Relaxed structures: NiCuGaAl

In NiCuGaAl, every Ni atom was replaced by Pt or Au. Each began in the structure of NiCuGaAl, and the atoms and the lattice relaxed within its symmetry.

NiCuGaAl (F-43m), relaxed in PBEsol (our DFT code):
{"group": "F-43m", "cell": {"a": 5.812}, "sites": [["Al", "4d", 0.25, 0.25, 0.75], ["Cu", "4b", 0, 0, 0.5], ["Ga", "4c", 0.25, 0.25, 0.25], ["Ni", "4a", 0, 0, 0]]}

NiCuGaAl (F-43m), relaxed in N12 (VASP):
{"group": "F-43m", "cell": {"a": 5.803}, "sites": [["Al", "4d", 0.25, 0.25, 0.75], ["Cu", "4b", 0, 0, 0.5], ["Ga", "4c", 0.25, 0.25, 0.25], ["Ni", "4a", 0, 0, 0]]}

NiCuGaAl (F-43m), relaxed in LDA (Quantum ESPRESSO):
{"group": "F-43m", "cell": {"a": 5.746}, "sites": [["Al", "4d", 0.25, 0.25, 0.75], ["Cu", "4b", 0, 0, 0.5], ["Ga", "4c", 0.25, 0.25, 0.25], ["Ni", "4a", 0, 0, 0]]}

NiCuGaAl (F-43m), relaxed in SCAN (GPAW):
{"group": "F-43m", "cell": {"a": 5.797}, "sites": [["Al", "4d", 0.25, 0.25, 0.75], ["Cu", "4b", 0, 0, 0.5], ["Ga", "4c", 0.25, 0.25, 0.25], ["Ni", "4a", 0, 0, 0]]}

NiCuGaAl (F-43m), relaxed in HSE06 (our DFT code):
{"group": "F-43m", "cell": {"a": 5.847}, "sites": [["Al", "4d", 0.25, 0.25, 0.75], ["Cu", "4b", 0, 0, 0.5], ["Ga", "4c", 0.25, 0.25, 0.25], ["Ni", "4a", 0, 0, 0]]}

NiCuGaAl (F-43m), relaxed in HSEsol+SOC (our DFT code):
{"group": "F-43m", "cell": {"a": 5.791}, "sites": [["Al", "4d", 0.25, 0.25, 0.75], ["Cu", "4b", 0, 0, 0.5], ["Ga", "4c", 0.25, 0.25, 0.25], ["Ni", "4a", 0, 0, 0]]}

PtCuGaAl (F-43m), unstable to distortion according to a learned potential, relaxed in PBEsol (our DFT code):
{"group": "F-43m", "cell": {"a": 6.04}, "sites": [["Al", "4d", 0.25, 0.25, 0.75], ["Cu", "4b", 0, 0, 0.5], ["Ga", "4c", 0.25, 0.25, 0.25], ["Pt", "4a", 0, 0, 0]]}

PtCuGaAl (F-43m), unstable to distortion according to a learned potential, relaxed in N12 (VASP):
{"group": "F-43m", "cell": {"a": 6.039}, "sites": [["Al", "4d", 0.25, 0.25, 0.75], ["Cu", "4b", 0, 0, 0.5], ["Ga", "4c", 0.25, 0.25, 0.25], ["Pt", "4a", 0, 0, 0]]}

PtCuGaAl (F-43m), unstable to distortion according to a learned potential, relaxed in LDA (Quantum ESPRESSO):
{"group": "F-43m", "cell": {"a": 5.984}, "sites": [["Al", "4d", 0.25, 0.25, 0.75], ["Cu", "4b", 0, 0, 0.5], ["Ga", "4c", 0.25, 0.25, 0.25], ["Pt", "4a", 0, 0, 0]]}

PtCuGaAl (F-43m), unstable to distortion according to a learned potential, relaxed in SCAN (GPAW):
{"group": "F-43m", "cell": {"a": 6.001}, "sites": [["Al", "4d", 0.25, 0.25, 0.75], ["Cu", "4b", 0, 0, 0.5], ["Ga", "4c", 0.25, 0.25, 0.25], ["Pt", "4a", 0, 0, 0]]}

PtCuGaAl (F-43m), unstable to distortion according to a learned potential, relaxed in HSE06 (our DFT code):
{"group": "F-43m", "cell": {"a": 6.07}, "sites": [["Al", "4d", 0.25, 0.25, 0.75], ["Cu", "4b", 0, 0, 0.5], ["Ga", "4c", 0.25, 0.25, 0.25], ["Pt", "4a", 0, 0, 0]]}

PtCuGaAl (F-43m), unstable to distortion according to a learned potential, relaxed in HSEsol+SOC (our DFT code):
{"group": "F-43m", "cell": {"a": 6.015}, "sites": [["Al", "4d", 0.25, 0.25, 0.75], ["Cu", "4b", 0, 0, 0.5], ["Ga", "4c", 0.25, 0.25, 0.25], ["Pt", "4a", 0, 0, 0]]}

AuCuGaAl (F-43m), unstable to distortion according to a learned potential, relaxed in PBEsol (our DFT code):
{"group": "F-43m", "cell": {"a": 6.206}, "sites": [["Al", "4d", 0.25, 0.25, 0.75], ["Au", "4a", 0, 0, 0], ["Cu", "4b", 0, 0, 0.5], ["Ga", "4c", 0.25, 0.25, 0.25]]}

AuCuGaAl (F-43m), unstable to distortion according to a learned potential, relaxed in N12 (VASP):
{"group": "F-43m", "cell": {"a": 6.247}, "sites": [["Al", "4d", 0.25, 0.25, 0.75], ["Au", "4a", 0, 0, 0], ["Cu", "4b", 0, 0, 0.5], ["Ga", "4c", 0.25, 0.25, 0.25]]}

AuCuGaAl (F-43m), unstable to distortion according to a learned potential, relaxed in LDA (Quantum ESPRESSO):
{"group": "F-43m", "cell": {"a": 6.137}, "sites": [["Al", "4d", 0.25, 0.25, 0.75], ["Au", "4a", 0, 0, 0], ["Cu", "4b", 0, 0, 0.5], ["Ga", "4c", 0.25, 0.25, 0.25]]}

AuCuGaAl (F-43m), unstable to distortion according to a learned potential, relaxed in SCAN (GPAW):
{"group": "F-43m", "cell": {"a": 6.161}, "sites": [["Al", "4d", 0.25, 0.25, 0.75], ["Au", "4a", 0, 0, 0], ["Cu", "4b", 0, 0, 0.5], ["Ga", "4c", 0.25, 0.25, 0.25]]}

AuCuGaAl (F-43m), unstable to distortion according to a learned potential, relaxed in HSE06 (our DFT code):
{"group": "F-43m", "cell": {"a": 6.267}, "sites": [["Al", "4d", 0.25, 0.25, 0.75], ["Au", "4a", 0, 0, 0], ["Cu", "4b", 0, 0, 0.5], ["Ga", "4c", 0.25, 0.25, 0.25]]}

AuCuGaAl (F-43m), unstable to distortion according to a learned potential, relaxed in HSEsol+SOC (our DFT code):
{"group": "F-43m", "cell": {"a": 6.174}, "sites": [["Al", "4d", 0.25, 0.25, 0.75], ["Au", "4a", 0, 0, 0], ["Cu", "4b", 0, 0, 0.5], ["Ga", "4c", 0.25, 0.25, 0.25]]}

AuCuGaAl (F-43m), held on the lattice of NiCuGaAl, relaxed in r2SCAN (our DFT code):
{"group": "F-43m", "cell": {"a": 5.82}, "sites": [["Al", "4d", 0.25, 0.25, 0.75], ["Au", "4a", 0, 0, 0], ["Cu", "4b", 0, 0, 0.5], ["Ga", "4c", 0.25, 0.25, 0.25]]}

AuCuGaAl (F-43m), held on the lattice of NiCuGaAl, relaxed in PBEsol (our DFT code):
{"group": "F-43m", "cell": {"a": 5.812}, "sites": [["Al", "4d", 0.25, 0.25, 0.75], ["Au", "4a", 0, 0, 0], ["Cu", "4b", 0, 0, 0.5], ["Ga", "4c", 0.25, 0.25, 0.25]]}

AuCuGaAl (F-43m), held on the lattice of NiCuGaAl, relaxed in N12 (VASP):
{"group": "F-43m", "cell": {"a": 5.803}, "sites": [["Al", "4d", 0.25, 0.25, 0.75], ["Au", "4a", 0, 0, 0], ["Cu", "4b", 0, 0, 0.5], ["Ga", "4c", 0.25, 0.25, 0.25]]}

AuCuGaAl (F-43m), held on the lattice of NiCuGaAl, relaxed in LDA (Quantum ESPRESSO):
{"group": "F-43m", "cell": {"a": 5.747}, "sites": [["Al", "4d", 0.25, 0.25, 0.75], ["Au", "4a", 0, 0, 0], ["Cu", "4b", 0, 0, 0.5], ["Ga", "4c", 0.25, 0.25, 0.25]]}

AuCuGaAl (F-43m), held on the lattice of NiCuGaAl, relaxed in SCAN (GPAW):
{"group": "F-43m", "cell": {"a": 5.797}, "sites": [["Al", "4d", 0.25, 0.25, 0.75], ["Au", "4a", 0, 0, 0], ["Cu", "4b", 0, 0, 0.5], ["Ga", "4c", 0.25, 0.25, 0.25]]}

AuCuGaAl (F-43m), held on the lattice of NiCuGaAl, relaxed in HSE06 (our DFT code):
{"group": "F-43m", "cell": {"a": 5.847}, "sites": [["Al", "4d", 0.25, 0.25, 0.75], ["Au", "4a", 0, 0, 0], ["Cu", "4b", 0, 0, 0.5], ["Ga", "4c", 0.25, 0.25, 0.25]]}

AuCuGaAl (F-43m), held on the lattice of NiCuGaAl, relaxed in HSEsol+SOC (our DFT code):
{"group": "F-43m", "cell": {"a": 5.791}, "sites": [["Al", "4d", 0.25, 0.25, 0.75], ["Au", "4a", 0, 0, 0], ["Cu", "4b", 0, 0, 0.5], ["Ga", "4c", 0.25, 0.25, 0.25]]}
